Monoclinic Y2Ag2MgGa2 from first principles

Y2Ag2MgGa2 was derived from Y2Ag2Al3 (C2/m) by replacing Al by Ga, then replacing 33.3% of the Ga by Mg in an ordered pattern.

How was it computed?
r2SCAN: meta-GGA DFT, gave the structure
HSE06: hybrid DFT, relaxed for itself
PBEsol: plane-wave DFT, relaxed for itself

Computing times, on virtual CPUs of a shared AMD EPYC server
Method | k-points | One run
r2SCAN | 9×9×6 | 1.8 min on 1 CPU
PBEsol | 9×9×6 | 75 s on 1 CPU
r2SCAN+D3(BJ)-ATM+SOC | 9×9×6 | 2.1 min on 2 CPUs
HSE06 | 7×7×5 | 69 s on 6 CPUs
One run is the wall time to compute the 7-atom cell from scratch, at fixed geometry with those k-points, plus any analysis of its bands, orbitals and charges, which differs between methods.

HSE06 tends to make a metal's bands too wide and its moments too large, so a GGA is often nearer to measurement. The density of states is a broadened average over interpolated bands, and can be 20% or more from the value at the Fermi level itself.

Where are the atoms?
data_Y2Ag2MgGa2
_symmetry_space_group_name_H-M 'C2/m'
_symmetry_Int_Tables_number 12
_cell_length_a 10.305
_cell_length_b 4.55
_cell_length_c 6.632
_cell_angle_alpha 90
_cell_angle_beta 107.56
_cell_angle_gamma 90
loop_
_atom_site_label
_atom_site_fract_x
_atom_site_fract_y
_atom_site_fract_z
Mg1 0 0 0
Ga1 0.0978 0 0.4295
Y1 0.3482 0 0.2507
Ag1 0.6499 0 0.2433

What is known of its stability?
At 0 K, PBEsol finds no imaginary vibration at the zone centre. Its r2SCAN energy of mixing from Y2Ag2Ga3 and Y2Ag2Mg3 in the C2/m structure is −24 meV/atom.

What does the calculation predict?
Property | Method and value
Formation energy (eV/atom) | r2SCAN gives −0.433, HSE06 gives −0.437, PBEsol gives −0.437
Volume per atom (Å³) | r2SCAN gives 21.18, HSE06 gives 21.43, PBEsol gives 20.56
Bulk modulus (GPa) | r2SCAN gives 72, PBEsol gives 75
Density of states within 0.4 eV of E_F (states/eV per atom) | r2SCAN gives 0.53, HSE06 gives 0.45, PBEsol gives 0.57
Shear modulus (GPa) | r2SCAN gives 31, PBEsol gives 32

It has no band gap in r2SCAN. It has none in HSE06 either.